Relaxed structures: Mo4Se7S

Biaxial strain was applied to a sheet of Mo4Se7S in its plane. Positive strain is tensile. Only the atoms relaxed in the strained cells.

A sheet of Mo4Se7S, -1% biaxial strain in its plane, relaxed in PBEsol (VASP):
12
Lattice="-6.4351 0 0 3.2176 -5.573 0 0 0 16.3806" pbc="T T F"
Se -3.219 -3.716 6.492
Se 0.001 -3.716 6.492
Se -1.609 -0.927 6.492
S -4.826 -0.929 6.664
Mo -4.826 -2.77 8.177
Mo -1.609 -2.786 8.177
Mo -6.421 -0.008 8.177
Mo -3.232 -0.008 8.177
Se -3.219 -3.716 9.857
Se 0.002 -3.716 9.857
Se -4.826 -0.929 9.889
Se -1.609 -0.927 9.857

A sheet of Mo4Se7S, +1% biaxial strain in its plane, relaxed in PBEsol (VASP):
12
Lattice="-6.5651 0 0 3.2826 -5.6856 0 0 0 16.3806" pbc="T T F"
Se -3.284 -3.791 6.516
Se 0.002 -3.791 6.516
Se -1.641 -0.946 6.516
S -4.924 -0.948 6.685
Mo -4.924 -2.823 8.178
Mo -1.641 -2.843 8.176
Mo -6.548 -0.01 8.178
Mo -3.3 -0.01 8.178
Se -3.284 -3.791 9.832
Se 0.002 -3.791 9.832
Se -1.641 -0.946 9.832
Se -4.924 -0.948 9.868

A sheet of Mo4Se7S, +2% biaxial strain in its plane, relaxed in PBEsol (VASP):
12
Lattice="-6.6301 0 0 3.3151 -5.7419 0 0 0 16.3806" pbc="T T F"
Se -3.317 -3.829 6.528
Se 0.002 -3.829 6.528
Se -1.658 -0.955 6.528
S -4.973 -0.957 6.695
Mo -1.658 -2.871 8.176
Mo -4.973 -2.849 8.178
Mo -6.611 -0.011 8.178
Mo -3.334 -0.011 8.178
Se -3.317 -3.829 9.82
Se 0.002 -3.829 9.82
Se -1.658 -0.955 9.82
Se -4.973 -0.957 9.859
